Computed properties of TiNb2CN2 (P-3m1)

The starting structure is that of NbN (Fm-3m), with 1/3 of the N replaced by C and 1/3 of the Nb replaced by Ti in one ordered arrangement.

The geometry is from PBE (VASP, 520 eV cutoff) under symmetry constraints. Values from the machine-learned potential MACE-MPA-0 follow a separate relaxation.

Computing times, on virtual CPUs of a shared server
Method | k-points | One run
PBE (VASP) | 15×15×5 | 2.8 min on 1 CPU
MACE-MPA-0 | n/a | under 1 s on 1 CPU
One run is the wall time to compute the 6-atom cell from scratch, at fixed geometry with those k-points, plus any analysis of its bands, orbitals and charges, which differs between methods.

The density of states is a broadened average over interpolated bands, and can be 20% or more from the value at the Fermi level itself. The formation energy's elemental references include diamond-cubic C.

data_TiNb2CN2
_symmetry_space_group_name_H-M 'P-3m1'
_symmetry_Int_Tables_number 164
_cell_length_a 3.102
_cell_length_b 3.102
_cell_length_c 7.618
_cell_angle_alpha 90
_cell_angle_beta 90
_cell_angle_gamma 120
loop_
_atom_site_label
_atom_site_fract_x
_atom_site_fract_y
_atom_site_fract_z
C1 0 0 0.5
N1 0.6667 0.3333 0.1558
Ti1 0 0 0
Nb1 0.3333 0.6667 0.3336

Formation energy (eV/atom): PBE gives −1.129, MACE-MPA-0 gives −1.104
Volume per atom (Å³): PBE gives 10.58, MACE-MPA-0 gives 10.60
Bulk modulus (GPa): MACE-MPA-0 gives 297
Density of states at E_F (states/eV per atom): PBE gives 0.43

It has no band gap in PBE, and the states at the Fermi level are mainly Nb d and Ti d.

At 0 K, MACE-MPA-0 finds no imaginary vibration in a supercell of 24 atoms.